Relaxed structures: Sc5InN6

In Sc5InN6, every In atom was replaced by Al or Ga. Each began in the structure of Sc5InN6, and the atoms and the lattice relaxed within its symmetry.

Sc5InN6 (Pmmm), relaxed in PBEsol (our DFT code):
{"group": "Pmmm", "cell": {"a": 3.187, "b": 4.5, "c": 9.528}, "sites": [["In", "1f", 0.5, 0.5, 0], ["N", "1b", 0.5, 0, 0], ["N", "1g", 0, 0.5, 0.5], ["N", "2r", 0, 0.5, 0.1761], ["N", "2s", 0.5, 0, 0.3334], ["Sc", "1c", 0, 0, 0.5], ["Sc", "2q", 0, 0, 0.1685], ["Sc", "2t", 0.5, 0.5, 0.3348]]}

Sc5InN6 (Pmmm), relaxed in vdW-DF3-opt1 (Quantum ESPRESSO):
{"group": "Pmmm", "cell": {"a": 3.193, "b": 4.507, "c": 9.545}, "sites": [["In", "1f", 0.5, 0.5, 0], ["N", "1b", 0.5, 0, 0], ["N", "1g", 0, 0.5, 0.5], ["N", "2r", 0, 0.5, 0.1762], ["N", "2s", 0.5, 0, 0.3335], ["Sc", "1c", 0, 0, 0.5], ["Sc", "2q", 0, 0, 0.1684], ["Sc", "2t", 0.5, 0.5, 0.3348]]}

Sc5AlN6 (Pmmm), relaxed in PBEsol (our DFT code):
{"group": "Pmmm", "cell": {"a": 3.11, "b": 4.437, "c": 9.322}, "sites": [["Al", "1f", 0.5, 0.5, 0], ["N", "1b", 0.5, 0, 0], ["N", "1g", 0, 0.5, 0.5], ["N", "2r", 0, 0.5, 0.1545], ["N", "2s", 0.5, 0, 0.3312], ["Sc", "1c", 0, 0, 0.5], ["Sc", "2q", 0, 0, 0.1618], ["Sc", "2t", 0.5, 0.5, 0.3286]]}

Sc5AlN6 (Pmmm), relaxed in vdW-DF3-opt1 (Quantum ESPRESSO):
{"group": "Pmmm", "cell": {"a": 3.118, "b": 4.446, "c": 9.344}, "sites": [["Al", "1f", 0.5, 0.5, 0], ["N", "1b", 0.5, 0, 0], ["N", "1g", 0, 0.5, 0.5], ["N", "2r", 0, 0.5, 0.1549], ["N", "2s", 0.5, 0, 0.3313], ["Sc", "1c", 0, 0, 0.5], ["Sc", "2q", 0, 0, 0.162], ["Sc", "2t", 0.5, 0.5, 0.3288]]}

Sc5GaN6 (Pmmm), relaxed in PBEsol (our DFT code):
{"group": "Pmmm", "cell": {"a": 3.135, "b": 4.458, "c": 9.35}, "sites": [["Ga", "1f", 0.5, 0.5, 0], ["N", "1b", 0.5, 0, 0], ["N", "1g", 0, 0.5, 0.5], ["N", "2r", 0, 0.5, 0.1608], ["N", "2s", 0.5, 0, 0.3315], ["Sc", "1c", 0, 0, 0.5], ["Sc", "2q", 0, 0, 0.1626], ["Sc", "2t", 0.5, 0.5, 0.33]]}

Sc5GaN6 (Pmmm), relaxed in vdW-DF3-opt1 (Quantum ESPRESSO):
{"group": "Pmmm", "cell": {"a": 3.142, "b": 4.466, "c": 9.368}, "sites": [["Ga", "1f", 0.5, 0.5, 0], ["N", "1b", 0.5, 0, 0], ["N", "1g", 0, 0.5, 0.5], ["N", "2r", 0, 0.5, 0.1611], ["N", "2s", 0.5, 0, 0.3316], ["Sc", "1c", 0, 0, 0.5], ["Sc", "2q", 0, 0, 0.1626], ["Sc", "2t", 0.5, 0.5, 0.3301]]}

Sc5GaN6 (Pmmm), held on the lattice of Sc5InN6, relaxed in HSE06 (our DFT code):
{"group": "Pmmm", "cell": {"a": 3.197, "b": 4.517, "c": 9.563}, "sites": [["Ga", "1f", 0.5, 0.5, 0], ["N", "1b", 0.5, 0, 0], ["N", "1g", 0, 0.5, 0.5], ["N", "2r", 0, 0.5, 0.1604], ["N", "2s", 0.5, 0, 0.3315], ["Sc", "1c", 0, 0, 0.5], ["Sc", "2q", 0, 0, 0.1619], ["Sc", "2t", 0.5, 0.5, 0.3302]]}

Sc5GaN6 (Pmmm), held on the lattice of Sc5InN6, relaxed in PBEsol (our DFT code):
{"group": "Pmmm", "cell": {"a": 3.187, "b": 4.5, "c": 9.528}, "sites": [["Ga", "1f", 0.5, 0.5, 0], ["N", "1b", 0.5, 0, 0], ["N", "1g", 0, 0.5, 0.5], ["N", "2r", 0, 0.5, 0.1615], ["N", "2s", 0.5, 0, 0.3316], ["Sc", "1c", 0, 0, 0.5], ["Sc", "2q", 0, 0, 0.1625], ["Sc", "2t", 0.5, 0.5, 0.3304]]}

Sc5GaN6 (Pmmm), held on the lattice of Sc5InN6, relaxed in r2SCAN (our DFT code):
{"group": "Pmmm", "cell": {"a": 3.205, "b": 4.528, "c": 9.586}, "sites": [["Ga", "1f", 0.5, 0.5, 0], ["N", "1b", 0.5, 0, 0], ["N", "1g", 0, 0.5, 0.5], ["N", "2r", 0, 0.5, 0.1603], ["N", "2s", 0.5, 0, 0.3315], ["Sc", "1c", 0, 0, 0.5], ["Sc", "2q", 0, 0, 0.162], ["Sc", "2t", 0.5, 0.5, 0.3302]]}

Sc5GaN6 (Pmmm), held on the lattice of Sc5InN6, relaxed in vdW-DF3-opt1 (Quantum ESPRESSO):
{"group": "Pmmm", "cell": {"a": 3.193, "b": 4.507, "c": 9.545}, "sites": [["Ga", "1f", 0.5, 0.5, 0], ["N", "1b", 0.5, 0, 0], ["N", "1g", 0, 0.5, 0.5], ["N", "2r", 0, 0.5, 0.1619], ["N", "2s", 0.5, 0, 0.3316], ["Sc", "1c", 0, 0, 0.5], ["Sc", "2q", 0, 0, 0.1625], ["Sc", "2t", 0.5, 0.5, 0.3305]]}
